Crystal record: Ga7NAs6 (R3)

This crystal was built from Al7NAs6 (R3; itself made from AlAs by substitution) by replacing Al by Ga.

Our DFT code relaxed the cell in r2SCAN, with our DFT code's soft PAW datasets, plane waves to 500 eV, Gaussian smearing of 0.02 eV. That geometry also served for G0W0@r2SCAN (VASP). A copy was also relaxed with PBEsol (our DFT code).

Computing times, on virtual CPUs of a shared Intel Xeon server
Method | k-points | One run
r2SCAN (our DFT code) | 4×4×4 | 2.5 min on 2 CPUs
r2SCAN (VASP) | 4×4×4 | not given
PBEsol (our DFT code) | 4×4×4 | 2.2 min on 1 CPU
r2SCAN+D3(BJ)-ATM (our DFT code) | 4×4×4 | 2.4 min on 1 CPU
HSE06 (our DFT code) | 2×2×2 | 2.4 min on 1 CPU
HISS (our DFT code) | 2×2×2 | 3.2 min on 1 CPU
G0W0@r2SCAN (VASP) | 3×3×3 | not given
evGW0@PBEsol (VASP) | 2×2×2 | not given
One run is the wall time to compute the 14-atom cell from scratch, at fixed geometry with those k-points, plus any analysis of its bands, orbitals and charges, which differs between methods.

The G0W0@r2SCAN gap is rough, as its basis and k-mesh aren't fully converged.

Method | Band gap (eV) | Formation energy (eV/atom) | Volume per atom (Å³) | Bulk modulus (GPa)
r2SCAN | 0.68 | −0.402 | 20.66 | n/a
G0W0@r2SCAN | 1.23 | n/a | n/a | n/a
PBEsol | 0.23 | −0.282 | 20.56 | 78

In r2SCAN the gap is direct; the valence edge is mainly As p; the conduction edge is mainly Ga s and As s. The self-consistent evGW0@PBEsol in the program VASP gives a band gap of 1.04 eV.

At 0 K, PBEsol finds no imaginary vibration at the zone centre.

data_Ga7NAs6
_symmetry_space_group_name_H-M 'R3'
_symmetry_Int_Tables_number 146
_cell_length_a 10.258
_cell_length_b 10.258
_cell_length_c 9.52
_cell_angle_alpha 90
_cell_angle_beta 90
_cell_angle_gamma 120
loop_
_atom_site_label
_atom_site_fract_x
_atom_site_fract_y
_atom_site_fract_z
N1 0 0 0.752
Ga1 0 0 0.9632
Ga2 0.4642 0.1688 0.0164
Ga3 0.2366 0.1848 0.3285
As1 0.2409 0.1875 0.073
As2 0.0922 0.4787 0.0937